RbCoNiF6 (Imma)

The starting structure is Materials Project mp-1219591.

Method
VASP relaxed the atoms and the lattice in PBE+U, with PBE PAW potentials (F, Co, Ni_pv, Rb_sv), a 520 eV cutoff, Gaussian smearing of 0.05 eV, U = 3.32 eV on Co d, U = 6.2 eV on Ni d and 4×4×4 k-points along the computed cell's own vectors. r2SCAN was run once at that geometry, with no U, from the same starting spins. The spins are collinear and spin–orbit coupling is left out, so no moment has an orbital part. An atom's moment is the part within a sphere round it, so the atoms' moments needn't add up to the cell's. In a test, such moments on V to Ni lay typically 0.2 to 0.4 μB from measured ordered moments. In a test, a search of spin orders like the one below ended with antiparallel spins for three in four known antiferromagnets, and with parallel ones for seven in eight ferromagnets.

Computing times, on virtual CPUs of a shared Intel Xeon server
Method | k-points | Work | Runs | Total CPU time
PBE+U (VASP) | 4×4×4 | 1 cell of 18 atoms, relaxed | 12 | 21 h
r2SCAN (VASP) | 4×4×4 | 1 cell of 18 atoms, fixed geometry | 1 | 4.7 h
A total includes any relaxation, mostly from another method's geometry, and further runs for band edges, spin states, other properties or references, whose cells and meshes can differ.

The PBE+U formation energy is against the pure elements, each relaxed by the same method but with no U on Co or Ni. It includes the fitted corrections of Wang et al. (2021) that the Materials Project uses: −0.462 eV for each F, −1.638 eV for each Co and −2.541 eV for each Ni. In a test on known compounds, such values lay typically 0.05 eV per atom from measured enthalpies, and over 0.18 in one case of ten. It doesn't show whether the crystal is stable against other compounds.

Structure
The crystal is orthorhombic, Imma (No. 74), with a = 7.277 Å, b = 7.353 Å, c = 10.257 Å. These and the sites are of the conventional cell, and the computed one has 18 atoms.

Element | Site | Position | Spin moment in PBE+U (μB) | Spin moment in r2SCAN (μB)
F | 4e | 0, 3/4, 0.0708 | 0.15 | 0.16
F | 4e | 0, 1/4, 0.3277 | −0.03 | −0.06
F | 16j | 0.1910, 0.0488, 0.1217 | 0.10 | 0.08
Co | 4a | 0, 0, 0 | 3.26 | 3.17
Ni | 4c | 1/4, 1/4, 1/4 | −1.82 | −1.66
Rb | 4e | 0, 1/4, 0.6166 | 0.00 | 0.00

Results
Net spin moment of the 18-atom cell: PBE+U gives 4.00 μB, r2SCAN gives 3.92 μB
Formation energy: PBE+U gives −2.495 eV/atom
Volume: PBE+U gives 15.24 Å³ per atom

In PBE+U the state given has antiparallel spins that don't cancel, and a gap at the computed k-points. Its spins started with sizes of 4 μB on Co and 3 μB on Ni. The crystal was first relaxed from a start with parallel spins, and two other patterns of signs were then tried at that geometry. The lower lay 45 meV per atom of Co or Ni below the first state, so it was relaxed in its turn and is the one given. The first had parallel spins, with a net moment of 12.00 μB for this cell. An order that wasn't tried may lie lower. The same was done from low starting moments on Co and Ni, which ended 42 meV per atom higher, with up to 1.8 μB on Co or Ni. The relaxation kept the symmetry of the atoms and their starting spins. Any distortions of under 0.02 Å were then averaged out.